Relaxed structures: DyPd2Pb

In DyPd2Pb, every Pd atom was replaced by Li, Ni or Cu. Each began in the structure of DyPd2Pb, and the atoms and the lattice relaxed within its symmetry.

DyPd2Pb (Fm-3m), spin-polarized, relaxed in PBEsol+U (VASP):
{"group": "Fm-3m", "cell": {"a": 6.777}, "sites": [["Dy", "4a", 0, 0, 0], ["Pb", "4b", 0, 0, 0.5], ["Pd", "8c", 0.25, 0.25, 0.25]]}

DyPd2Pb (Fm-3m), spin-polarized, relaxed in TM (VASP):
{"group": "Fm-3m", "cell": {"a": 6.796}, "sites": [["Dy", "4a", 0, 0, 0], ["Pb", "4b", 0, 0, 0.5], ["Pd", "8c", 0.25, 0.25, 0.25]]}

DyLi2Pb (Fm-3m), spin-polarized, relaxed in PBEsol+U (VASP):
{"group": "Fm-3m", "cell": {"a": 7.011}, "sites": [["Dy", "4a", 0, 0, 0], ["Li", "8c", 0.25, 0.25, 0.25], ["Pb", "4b", 0, 0, 0.5]]}

DyLi2Pb (Fm-3m), spin-polarized, relaxed in r2SCAN (VASP):
{"group": "Fm-3m", "cell": {"a": 6.945}, "sites": [["Dy", "4a", 0, 0, 0], ["Li", "8c", 0.25, 0.25, 0.25], ["Pb", "4b", 0, 0, 0.5]]}

DyNi2Pb (Fm-3m), spin-polarized, relaxed in r2SCAN (VASP):
{"group": "Fm-3m", "cell": {"a": 6.518}, "sites": [["Dy", "4a", 0, 0, 0], ["Ni", "8c", 0.25, 0.25, 0.25], ["Pb", "4b", 0, 0, 0.5]]}

DyNi2Pb (Fm-3m), spin-polarized, relaxed in TM (VASP):
{"group": "Fm-3m", "cell": {"a": 6.467}, "sites": [["Dy", "4a", 0, 0, 0], ["Ni", "8c", 0.25, 0.25, 0.25], ["Pb", "4b", 0, 0, 0.5]]}

DyCu2Pb (Fm-3m), spin-polarized, relaxed in PBEsol+U (VASP):
{"group": "Fm-3m", "cell": {"a": 6.654}, "sites": [["Cu", "8c", 0.25, 0.25, 0.25], ["Dy", "4a", 0, 0, 0], ["Pb", "4b", 0, 0, 0.5]]}

DyCu2Pb (Fm-3m), spin-polarized, relaxed in r2SCAN (VASP):
{"group": "Fm-3m", "cell": {"a": 6.709}, "sites": [["Cu", "8c", 0.25, 0.25, 0.25], ["Dy", "4a", 0, 0, 0], ["Pb", "4b", 0, 0, 0.5]]}

DyLi2Pb (Fm-3m), held on the lattice of DyPd2Pb, spin-polarized, relaxed in PBEsol (our DFT code):
{"group": "Fm-3m", "cell": {"a": 6.781}, "sites": [["Dy", "4a", 0, 0, 0], ["Li", "8c", 0.25, 0.25, 0.25], ["Pb", "4b", 0, 0, 0.5]]}

DyLi2Pb (Fm-3m), held on the lattice of DyPd2Pb, spin-polarized, relaxed in PBEsol+U (VASP):
{"group": "Fm-3m", "cell": {"a": 6.777}, "sites": [["Dy", "4a", 0, 0, 0], ["Li", "8c", 0.25, 0.25, 0.25], ["Pb", "4b", 0, 0, 0.5]]}

DyLi2Pb (Fm-3m), held on the lattice of DyPd2Pb, spin-polarized, relaxed in r2SCAN (VASP):
{"group": "Fm-3m", "cell": {"a": 6.851}, "sites": [["Dy", "4a", 0, 0, 0], ["Li", "8c", 0.25, 0.25, 0.25], ["Pb", "4b", 0, 0, 0.5]]}

DyLi2Pb (Fm-3m), held on the lattice of DyPd2Pb, spin-polarized, relaxed in TM (VASP):
{"group": "Fm-3m", "cell": {"a": 6.798}, "sites": [["Dy", "4a", 0, 0, 0], ["Li", "8c", 0.25, 0.25, 0.25], ["Pb", "4b", 0, 0, 0.5]]}
